Relaxed structures: SrAg5Al7

The amount of Pd in SrAg5Al7 was varied, by putting it in place of one Ag atom (12-fold site) in cells of 26 and 13 atoms. In each cell the atoms and the lattice relaxed.

SrAg5Al7 (Imm2), relaxed in PBEsol:
{"group": "Imm2", "cell": {"a": 5.484, "b": 9.266, "c": 9.097}, "sites": [["Ag", "2a", 0, 0, 0.7128], ["Ag", "8e", 0.2485, 0.2422, 0.2519], ["Al", "2a", 0, 0, 0.2677], ["Al", "2b", 0, 0.5, 0.3522], ["Al", "2b", 0, 0.5, 0.6429], ["Al", "4d", 0, 0.145, 0.9919], ["Al", "4d", 0, 0.2198, 0.5041], ["Sr", "2b", 0, 0.5, 0.9997]]}

SrAg5Al7 (Imm2), relaxed in HSE06:
{"group": "Imm2", "cell": {"a": 5.532, "b": 9.354, "c": 9.217}, "sites": [["Ag", "2b", 0, 0.5, 0.7103], ["Ag", "8e", 0.2485, 0.2577, 0.2525], ["Al", "2a", 0, 0, 0.3552], ["Al", "2a", 0, 0, 0.6435], ["Al", "2b", 0, 0.5, 0.2644], ["Al", "4d", 0, 0.2744, 0.5041], ["Al", "4d", 0, 0.3562, 0.9918], ["Sr", "2a", 0, 0, 0.9997]]}

Pd substituting for Ag (12-fold site) in SrAg5Al7 (Imm2), 10% Pd, relaxed in r2SCAN:
26
Lattice="2.7524 -4.6515 -4.5604 2.7524 4.6515 -4.5604 8.2598 4.6515 4.5619" pbc="T T T"
Ag 6.895 2.224 -6.869
Ag 4.118 -2.215 -6.822
Ag 4.118 2.215 -6.822
Al 5.521 0 -5.831
Al 11.005 2.537 -4.584
Al 5.521 2.722 -4.642
Al 8.198 1.339 -4.483
Al 2.767 -1.335 -4.436
Al 2.767 1.335 -4.436
Al 5.31 0 -3.223
Al 5.512 4.651 -2.404
Al 10.992 4.651 -2.383
Ag 4.142 2.428 -2.309
Ag 6.875 2.405 -2.303
Ag 9.646 2.363 -2.301
Ag 6.875 6.898 -2.303
Ag 9.646 6.94 -2.301
Pd 2.757 0 -2.097
Ag 8.225 0 -1.937
Al 8.284 4.651 -1.297
Al 2.769 1.93 -0.081
Sr 5.528 0 -0.011
Sr 10.991 0 -0.011
Al 8.253 2.114 -0.023
Al 5.446 3.313 0.077
Al 8.523 4.651 1.339

Pd substituting for Ag (12-fold site) in SrAg5Al7 (Imm2), 10% Pd, relaxed in PBEsol:
26
Lattice="2.7415 -4.6305 -4.5185 2.7415 4.6305 -4.5185 8.2248 4.6305 4.5187" pbc="T T T"
Ag 4.102 -2.209 -6.758
Ag 4.102 2.209 -6.758
Ag 6.867 2.211 -6.805
Al 5.493 0 -5.774
Al 5.497 2.797 -4.612
Al 10.956 2.589 -4.546
Al 2.756 -1.344 -4.399
Al 2.756 1.344 -4.399
Al 8.191 1.348 -4.438
Al 5.317 0 -3.167
Al 5.491 4.63 -2.39
Al 10.95 4.63 -2.394
Ag 4.125 2.42 -2.286
Ag 6.843 2.387 -2.294
Ag 9.605 2.366 -2.266
Ag 6.843 6.874 -2.294
Ag 9.605 6.895 -2.266
Pd 2.748 0 -2.09
Ag 8.204 0 -1.937
Al 8.234 4.63 -1.281
Al 2.756 1.833 -0.093
Sr 5.513 0 -0.006
Sr 10.937 0 -0.002
Al 8.214 2.042 -0.028
Al 5.45 3.283 0.081
Al 8.423 4.63 1.358

Pd substituting for Ag (12-fold site) in SrAg5Al7 (Imm2), 10% Pd, relaxed in HSE06:
26
Lattice="2.7678 -4.6704 -4.5711 2.7678 4.6704 -4.5711 8.306 4.6704 4.5728" pbc="T T T"
Ag 6.935 2.229 -6.885
Ag 4.138 -2.227 -6.835
Ag 4.138 2.227 -6.835
Al 5.546 0 -5.84
Al 5.553 2.791 -4.668
Al 11.061 2.551 -4.595
Al 8.255 1.349 -4.493
Al 2.792 -1.344 -4.439
Al 2.792 1.344 -4.439
Al 5.347 0 -3.227
Al 5.542 4.67 -2.403
Al 11.056 4.67 -2.377
Ag 4.167 2.441 -2.314
Ag 6.911 2.411 -2.321
Ag 9.698 2.382 -2.297
Ag 6.911 6.929 -2.321
Ag 9.698 6.959 -2.297
Pd 2.773 0 -2.128
Ag 8.277 0 -1.947
Al 8.316 4.67 -1.299
Al 2.785 1.88 -0.097
Sr 5.568 0 -0.008
Sr 11.044 0 -0.003
Al 8.293 2.119 -0.023
Al 5.487 3.322 0.078
Al 8.549 4.67 1.349

Pd substituting for Ag (12-fold site) in SrAg5Al7 (Imm2), 20% Pd, relaxed in r2SCAN:
13
Lattice="-5.4998 0 0 2.7499 4.6393 4.5354 -2.7499 4.6393 -4.5354" pbc="T T T"
Ag -6.861 2.41 -2.284
Ag -4.139 2.41 -2.284
Al -5.5 4.639 -2.344
Ag -6.861 6.869 -2.284
Ag -4.139 6.869 -2.284
Al -2.75 4.639 -1.267
Al -2.75 1.945 -0.079
Al -2.75 7.334 -0.079
Al 0 3.315 0.137
Al 0 5.964 0.137
Al -2.75 4.639 1.341
Pd 0 4.639 2.468
Sr -2.75 4.639 4.513

Pd substituting for Ag (12-fold site) in SrAg5Al7 (Imm2), 20% Pd, relaxed in PBEsol:
13
Lattice="-5.4838 0 0 2.7419 4.6148 4.4956 -2.7419 4.6148 -4.4956" pbc="T T T"
Ag -6.841 2.398 -2.263
Ag -4.127 2.398 -2.263
Al -5.484 4.615 -2.342
Ag -6.841 6.831 -2.263
Ag -4.127 6.831 -2.263
Al -2.742 4.615 -1.252
Al -2.742 1.861 -0.087
Al -2.742 7.369 -0.087
Al 0 3.28 0.133
Al 0 5.95 0.133
Al -2.742 4.615 1.359
Pd 0 4.615 2.44
Sr -2.742 4.615 4.483

Pd substituting for Ag (12-fold site) in SrAg5Al7 (Imm2), 20% Pd, relaxed in HSE06:
13
Lattice="-5.5397 0 0 2.7699 4.652 4.5419 -2.7699 4.652 -4.5419" pbc="T T T"
Ag -6.909 2.418 -2.288
Ag -4.171 2.418 -2.288
Al -5.54 4.652 -2.334
Ag -6.909 6.886 -2.288
Ag -4.171 6.886 -2.288
Al -2.77 4.652 -1.265
Al -2.77 1.908 -0.091
Al -2.77 7.396 -0.091
Al 0 3.319 0.145
Al 0 5.985 0.145
Al -2.77 4.652 1.346
Pd 0 4.652 2.461
Sr -2.77 4.652 4.523
